Crystal record: Cs2Ca2H2ClF3 (Fmmm)

Cs2Ca2H2ClF3 was derived from CsCaHF2 (P4/mmm) by replacing 25% of the F by Cl in an ordered pattern.

We optimised the atoms and lattice with plane-wave HSE06 in our DFT code, keeping the symmetry. For comparison we relaxed it with r2SCAN (our DFT code), the machine-learned potential PET-MAD-S 1.6 and MS0 (VASP).

Computing times, on virtual CPUs of a shared AMD EPYC server
Method | k-points | One run
HSE06 (our DFT code) | 5×5×5 | 80 s on 2 CPUs
r2SCAN (our DFT code) | 5×5×5 | 55 s on 1 CPU
MS0 (VASP) | 5×5×5 | not given
HISS (our DFT code) | 3×3×3 | 44 s on 1 CPU
PET-MAD-S 1.6 | n/a | under 1 s on 1 CPU
One run is the wall time to compute the 10-atom cell from scratch, at fixed geometry with those k-points, plus any analysis of its bands, orbitals and charges, which differs between methods. Semilocal runs correct the energies, forces and stresses of HISS (our DFT code) for a coarse k-mesh, and a single run's time leaves them out.

MS0 is the first meta-GGA “made simple”. MS0 typically makes a semiconductor's gap 0.6 eV too narrow.

Orthorhombic, Fmmm (No. 69), with a = 9.047 Å, b = 9.484 Å, c = 10.005 Å
H 8c (0, 1/4, 1/4)
Cl 4a (0, 0, 0)
F 4b (0, 0, 1/2), 8d (1/4, 0, 1/4)
Ca 8i (0, 0, 0.2720)
Cs 8e (1/4, 1/4, 0)

Ca has 1 Cl at 2.72, 3 F at 2.27 to 2.28 and 2 H at 2.38 Å.

At 0 K, PBEsol in our DFT code finds it unstable, with imaginary vibration at the zone centre (down to 29i cm⁻¹).

Property | HSE06 | r2SCAN | PET-MAD-S 1.6 | MS0
Band gap (eV) | 5.12 | 4.36 | n/a | 4.71
Formation energy (eV/atom) | −2.308 | −2.441 | −2.459 | −2.331
Volume per atom (Å³) | 21.46 | 21.14 | 21.23 | 21.54
Bulk modulus (GPa) | 34 | 37 | 36 | n/a
Harmonic-mean electron mass (m_e) | n/a | 0.617 | n/a | 0.623
Harmonic-mean hole mass (m_e) | n/a | 1.00 | n/a | 1.10
Shear modulus (GPa) | 22 | 23 | 24 | n/a
Debye temperature from elasticity (K) | 302 | 310 | 317 | n/a

In HSE06 the gap is direct in this ordered cell.